Crystal record: Zr4TaNbSi4 (P4/m)

This crystal was derived from Zr2TaSi2 (P4/mbm) by replacing 50% of the Ta by Nb in an ordered pattern.

r2SCAN: meta-GGA DFT (VASP), gave the structure
HSE06: hybrid DFT (VASP), at the r2SCAN geometry
PBEsol: plane-wave DFT (VASP), relaxed for itself
SevenNet-l3i5: machine-learned potential, relaxed for itself

Computing times, on virtual CPUs of a shared Intel Xeon server
Method | k-points | One run
r2SCAN (VASP) | 5×5×9 | 4.1 min on 1 CPU
PBEsol (VASP) | 5×5×9 | 2.1 min on 1 CPU
MS-B86bl (VASP) | 5×5×9 | 2.5 min on 2 CPUs
LAK (VASP) | 5×5×9 | 3.3 min on 2 CPUs
HSE06 (VASP) | 6×6×10 | 50 min on 16 CPUs
SevenNet-l3i5 | n/a | under 1 s on 1 CPU
One run is the wall time to compute the 10-atom cell from scratch, at fixed geometry with those k-points, plus any analysis of its bands, orbitals and charges, which differs between methods. HSE06 (VASP) takes its exact exchange from every second k-point along each axis.

HSE06 tends to make a metal's bands too wide and its moments too large, so a GGA is often nearer to measurement. The density of states is a broadened average over interpolated bands, and can be 20% or more from the value at the Fermi level itself.

The crystal is tetragonal (P4/m). Its primitive cell in extended XYZ format, in Å:
10
Lattice="6.8698 0 0 0 6.8698 0 0 0 3.7462" pbc="T T T"
Si 2.581 6.009 1.873
Si 4.289 0.861 1.873
Si 0.861 2.581 1.873
Si 6.009 4.289 1.873
Zr 1.204 4.64 0
Zr 5.665 2.23 0
Zr 2.23 1.204 0
Zr 4.64 5.665 0
Nb 0 0 1.873
Ta 3.435 3.435 1.873

At 0 K, PBEsol finds no imaginary vibration at the zone centre.

Formation energy (eV/atom): r2SCAN gives −0.899, PBEsol gives −0.917, SevenNet-l3i5 gives −0.825
Volume per atom (Å³): r2SCAN gives 17.68, PBEsol gives 17.29, SevenNet-l3i5 gives 17.81
Bulk modulus (GPa): r2SCAN gives 162, PBEsol gives 165, SevenNet-l3i5 gives 150
Density of states within 0.4 eV of E_F (states/eV per atom): r2SCAN gives 0.44, HSE06 gives 0.35, PBEsol gives 0.47
Shear modulus (GPa): r2SCAN gives 113, PBEsol gives 113, SevenNet-l3i5 gives 71
Debye temperature from elasticity (K): r2SCAN gives 506, PBEsol gives 504, SevenNet-l3i5 gives 404

It has no band gap in r2SCAN. It has none in HSE06 either.